Relaxed structures: MgV4GaC2

In MgV4GaC2, every Mg atom was replaced by Zn, Ag or Cd. Each began in the structure of MgV4GaC2, and the atoms and the lattice relaxed within its symmetry.

MgV4GaC2 (P-6m2), relaxed in LDA (VASP):
{"group": "P-6m2", "cell": {"a": 2.906, "c": 13.154}, "sites": [["C", "2i", "2/3", "1/3", 0.2605], ["Ga", "1d", "1/3", "2/3", 0.5], ["Mg", "1a", 0, 0, 0], ["V", "2g", 0, 0, 0.3437], ["V", "2h", "1/3", "2/3", 0.1812]]}

MgV4GaC2 (P-6m2), relaxed in N12 (VASP):
{"group": "P-6m2", "cell": {"a": 2.906, "c": 13.37}, "sites": [["C", "2i", "2/3", "1/3", 0.262], ["Ga", "1d", "1/3", "2/3", 0.5], ["Mg", "1a", 0, 0, 0], ["V", "2g", 0, 0, 0.3437], ["V", "2h", "1/3", "2/3", 0.1841]]}

MgV4GaC2 (P-6m2), relaxed in HSE06 (our DFT code):
{"group": "P-6m2", "cell": {"a": 2.915, "c": 13.333}, "sites": [["C", "2i", "2/3", "1/3", 0.2601], ["Ga", "1d", "1/3", "2/3", 0.5], ["Mg", "1a", 0, 0, 0], ["V", "2g", 0, 0, 0.3426], ["V", "2h", "1/3", "2/3", 0.1826]]}

ZnV4GaC2 (P-6m2), relaxed in PBEsol (our DFT code):
{"group": "P-6m2", "cell": {"a": 2.897, "c": 12.784}, "sites": [["C", "2i", "2/3", "1/3", 0.25], ["Ga", "1d", "1/3", "2/3", 0.5], ["V", "2g", 0, 0, 0.336], ["V", "2h", "1/3", "2/3", 0.1669], ["Zn", "1a", 0, 0, 0]]}

ZnV4GaC2 (P-6m2), relaxed in N12 (VASP):
{"group": "P-6m2", "cell": {"a": 2.889, "c": 12.815}, "sites": [["C", "2i", "2/3", "1/3", 0.2508], ["Ga", "1d", "1/3", "2/3", 0.5], ["V", "2g", 0, 0, 0.3359], ["V", "2h", "1/3", "2/3", 0.1685], ["Zn", "1a", 0, 0, 0]]}

ZnV4GaC2 (P-6m2), relaxed in r2SCAN+SOC (our DFT code):
{"group": "P-6m2", "cell": {"a": 2.912, "c": 12.868}, "sites": [["C", "2i", "2/3", "1/3", 0.2501], ["Ga", "1d", "1/3", "2/3", 0.5], ["V", "2g", 0, 0, 0.3363], ["V", "2h", "1/3", "2/3", 0.1671], ["Zn", "1a", 0, 0, 0]]}

ZnV4GaC2 (P-6m2), relaxed in HSE06 (our DFT code):
{"group": "P-6m2", "cell": {"a": 2.895, "c": 12.87}, "sites": [["C", "2i", "2/3", "1/3", 0.2507], ["Ga", "1d", "1/3", "2/3", 0.5], ["V", "2g", 0, 0, 0.336], ["V", "2h", "1/3", "2/3", 0.1694], ["Zn", "1a", 0, 0, 0]]}

AgV4GaC2 (P-6m2), relaxed in N12 (VASP):
{"group": "P-6m2", "cell": {"a": 2.891, "c": 13.131}, "sites": [["Ag", "1a", 0, 0, 0], ["C", "2i", "2/3", "1/3", 0.2573], ["Ga", "1d", "1/3", "2/3", 0.5], ["V", "2g", 0, 0, 0.3404], ["V", "2h", "1/3", "2/3", 0.1772]]}

AgV4GaC2 (P-6m2), relaxed in r2SCAN+SOC (our DFT code):
{"group": "P-6m2", "cell": {"a": 2.915, "c": 13.19}, "sites": [["Ag", "1a", 0, 0, 0], ["C", "2i", "2/3", "1/3", 0.2565], ["Ga", "1d", "1/3", "2/3", 0.5], ["V", "2g", 0, 0, 0.3406], ["V", "2h", "1/3", "2/3", 0.176]]}

CdV4GaC2 (P-6m2), relaxed in PBEsol (our DFT code):
{"group": "P-6m2", "cell": {"a": 2.927, "c": 13.181}, "sites": [["C", "2i", "2/3", "1/3", 0.2591], ["Cd", "1a", 0, 0, 0], ["Ga", "1d", "1/3", "2/3", 0.5], ["V", "2g", 0, 0, 0.3417], ["V", "2h", "1/3", "2/3", 0.1803]]}

CdV4GaC2 (P-6m2), relaxed in LDA (VASP):
{"group": "P-6m2", "cell": {"a": 2.911, "c": 13.047}, "sites": [["C", "2i", "2/3", "1/3", 0.2591], ["Cd", "1a", 0, 0, 0], ["Ga", "1d", "1/3", "2/3", 0.5], ["V", "2g", 0, 0, 0.3423], ["V", "2h", "1/3", "2/3", 0.1796]]}

CdV4GaC2 (P-6m2), relaxed in N12 (VASP):
{"group": "P-6m2", "cell": {"a": 2.92, "c": 13.213}, "sites": [["C", "2i", "2/3", "1/3", 0.2602], ["Cd", "1a", 0, 0, 0], ["Ga", "1d", "1/3", "2/3", 0.5], ["V", "2g", 0, 0, 0.342], ["V", "2h", "1/3", "2/3", 0.182]]}

CdV4GaC2 (P-6m2), relaxed in r2SCAN+SOC (our DFT code):
{"group": "P-6m2", "cell": {"a": 2.944, "c": 13.278}, "sites": [["C", "2i", "2/3", "1/3", 0.2594], ["Cd", "1a", 0, 0, 0], ["Ga", "1d", "1/3", "2/3", 0.5], ["V", "2g", 0, 0, 0.3422], ["V", "2h", "1/3", "2/3", 0.1811]]}

CdV4GaC2 (P-6m2), relaxed in HSE06 (our DFT code):
{"group": "P-6m2", "cell": {"a": 2.925, "c": 13.261}, "sites": [["C", "2i", "2/3", "1/3", 0.2595], ["Cd", "1a", 0, 0, 0], ["Ga", "1d", "1/3", "2/3", 0.5], ["V", "2g", 0, 0, 0.3416], ["V", "2h", "1/3", "2/3", 0.1826]]}

ZnV4GaC2 (P-6m2), held on the lattice of MgV4GaC2, relaxed in r2SCAN (our DFT code):
{"group": "P-6m2", "cell": {"a": 2.935, "c": 13.391}, "sites": [["C", "2i", "2/3", "1/3", 0.2514], ["Ga", "1d", "1/3", "2/3", 0.5], ["V", "2g", 0, 0, 0.3353], ["V", "2h", "1/3", "2/3", 0.1708], ["Zn", "1a", 0, 0, 0]]}

ZnV4GaC2 (P-6m2), held on the lattice of MgV4GaC2, relaxed in PBEsol (our DFT code):
{"group": "P-6m2", "cell": {"a": 2.922, "c": 13.295}, "sites": [["C", "2i", "2/3", "1/3", 0.2512], ["Ga", "1d", "1/3", "2/3", 0.5], ["V", "2g", 0, 0, 0.3348], ["V", "2h", "1/3", "2/3", 0.1705], ["Zn", "1a", 0, 0, 0]]}

ZnV4GaC2 (P-6m2), held on the lattice of MgV4GaC2, relaxed in N12 (VASP):
{"group": "P-6m2", "cell": {"a": 2.907, "c": 13.368}, "sites": [["C", "2i", "2/3", "1/3", 0.2521], ["Ga", "1d", "1/3", "2/3", 0.5], ["V", "2g", 0, 0, 0.3349], ["V", "2h", "1/3", "2/3", 0.1723], ["Zn", "1a", 0, 0, 0]]}

ZnV4GaC2 (P-6m2), held on the lattice of MgV4GaC2, relaxed in r2SCAN+SOC (our DFT code):
{"group": "P-6m2", "cell": {"a": 2.935, "c": 13.389}, "sites": [["C", "2i", "2/3", "1/3", 0.2514], ["Ga", "1d", "1/3", "2/3", 0.5], ["V", "2g", 0, 0, 0.3353], ["V", "2h", "1/3", "2/3", 0.1708], ["Zn", "1a", 0, 0, 0]]}

ZnV4GaC2 (P-6m2), held on the lattice of MgV4GaC2, relaxed in HSE06 (our DFT code):
{"group": "P-6m2", "cell": {"a": 2.915, "c": 13.333}, "sites": [["C", "2i", "2/3", "1/3", 0.252], ["Ga", "1d", "1/3", "2/3", 0.5], ["V", "2g", 0, 0, 0.3353], ["V", "2h", "1/3", "2/3", 0.1731], ["Zn", "1a", 0, 0, 0]]}
